Relaxed structures: CdSiP2

In CdSiP2, one Cd atom in 10 was replaced by Ti or Mn. All runs used one cell of 40 atoms, in which the atoms and the lattice relaxed.

Ti substituting for Cd in CdSiP2 (I-42d), 1 in 10, spin-polarized, relaxed in HSE06:
{"group": "I-4", "cell": {"a": 12.727, "c": 10.465}, "sites": [["Cd", "2d", 0, 0.5, 0.75], ["Cd", "8g", 0.0993, 0.8029, 0.2539], ["Cd", "8g", 0.1003, 0.2999, 0.0006], ["P", "8g", 0.0312, 0.6407, 0.3748], ["P", "8g", 0.0375, 0.1675, 0.619], ["P", "8g", 0.0596, 0.1311, 0.1256], ["P", "8g", 0.0682, 0.6592, 0.8753], ["P", "8g", 0.2328, 0.2423, 0.3728], ["Si", "2a", 0, 0, 0], ["Si", "2c", 0, 0.5, 0.25], ["Si", "8g", 0.1002, 0.7993, 0.7498], ["Si", "8g", 0.101, 0.3007, 0.4986], ["Ti", "2b", 0, 0, 0.5]]}

Ti substituting for Cd in CdSiP2 (I-42d), 1 in 10, spin-polarized, relaxed in PBEsol:
{"group": "I-4", "cell": {"a": 12.593, "c": 10.497}, "sites": [["Cd", "2d", 0, 0.5, 0.75], ["Cd", "8g", 0.0984, 0.8045, 0.2558], ["Cd", "8g", 0.1002, 0.3002, 0], ["P", "8g", 0.0328, 0.6416, 0.3747], ["P", "8g", 0.0365, 0.1643, 0.6159], ["P", "8g", 0.0587, 0.133, 0.1251], ["P", "8g", 0.0672, 0.6582, 0.8752], ["P", "8g", 0.2353, 0.2438, 0.3712], ["Si", "2a", 0, 0, 0], ["Si", "2c", 0, 0.5, 0.25], ["Si", "8g", 0.1004, 0.7995, 0.7501], ["Si", "8g", 0.1016, 0.3005, 0.4972], ["Ti", "2b", 0, 0, 0.5]]}

Ti substituting for Cd in CdSiP2 (I-42d), 1 in 10, spin-polarized, relaxed in r2SCAN:
{"group": "I-4", "cell": {"a": 12.717, "c": 10.475}, "sites": [["Cd", "2d", 0, 0.5, 0.75], ["Cd", "8g", 0.0991, 0.8032, 0.2541], ["Cd", "8g", 0.1001, 0.3001, 0.0003], ["P", "8g", 0.0313, 0.6409, 0.3747], ["P", "8g", 0.0372, 0.1662, 0.618], ["P", "8g", 0.0594, 0.1315, 0.1252], ["P", "8g", 0.0684, 0.659, 0.8751], ["P", "8g", 0.2332, 0.2425, 0.3725], ["Si", "2a", 0, 0, 0], ["Si", "2c", 0, 0.5, 0.25], ["Si", "8g", 0.1002, 0.7995, 0.7499], ["Si", "8g", 0.1012, 0.3004, 0.4983], ["Ti", "2b", 0, 0, 0.5]]}

Mn substituting for Cd in CdSiP2 (I-42d), 1 in 10, spin-polarized, relaxed in HSE06:
{"group": "I-4", "cell": {"a": 12.711, "c": 10.464}, "sites": [["Cd", "2d", 0, 0.5, 0.75], ["Cd", "8g", 0.0996, 0.802, 0.253], ["Cd", "8g", 0.0997, 0.3002, 0.0002], ["Mn", "2b", 0, 0, 0.5], ["P", "8g", 0.031, 0.6407, 0.3752], ["P", "8g", 0.0383, 0.1657, 0.6193], ["P", "8g", 0.0592, 0.1314, 0.1254], ["P", "8g", 0.0689, 0.6595, 0.8743], ["P", "8g", 0.2325, 0.2418, 0.3737], ["Si", "2a", 0, 0, 0], ["Si", "2c", 0, 0.5, 0.25], ["Si", "8g", 0.1, 0.8003, 0.7489], ["Si", "8g", 0.1008, 0.2997, 0.4996]]}

Mn substituting for Cd in CdSiP2 (I-42d), 1 in 10, spin-polarized, relaxed in PBEsol:
{"group": "I-4", "cell": {"a": 12.575, "c": 10.479}, "sites": [["Cd", "2d", 0, 0.5, 0.75], ["Cd", "8g", 0.0992, 0.8034, 0.2548], ["Cd", "8g", 0.0992, 0.3006, 0], ["Mn", "2b", 0, 0, 0.5], ["P", "8g", 0.0322, 0.6417, 0.3754], ["P", "8g", 0.0375, 0.1612, 0.6155], ["P", "8g", 0.0584, 0.1332, 0.1252], ["P", "8g", 0.0679, 0.6588, 0.8736], ["P", "8g", 0.2349, 0.2431, 0.3728], ["Si", "2a", 0, 0, 0], ["Si", "2c", 0, 0.5, 0.25], ["Si", "8g", 0.0998, 0.801, 0.7482], ["Si", "8g", 0.1014, 0.2991, 0.4994]]}

Mn substituting for Cd in CdSiP2 (I-42d), 1 in 10, spin-polarized, relaxed in r2SCAN:
{"group": "I-4", "cell": {"a": 12.701, "c": 10.465}, "sites": [["Cd", "2d", 0, 0.5, 0.75], ["Cd", "8g", 0.0994, 0.3005, 0], ["Cd", "8g", 0.0995, 0.8023, 0.2534], ["Mn", "2b", 0, 0, 0.5], ["P", "8g", 0.031, 0.6409, 0.3753], ["P", "8g", 0.0379, 0.1642, 0.6181], ["P", "8g", 0.0591, 0.1317, 0.1252], ["P", "8g", 0.0691, 0.6594, 0.8739], ["P", "8g", 0.2329, 0.242, 0.3735], ["Si", "2a", 0, 0, 0], ["Si", "2c", 0, 0.5, 0.25], ["Si", "8g", 0.1, 0.8006, 0.7487], ["Si", "8g", 0.101, 0.2994, 0.4996]]}
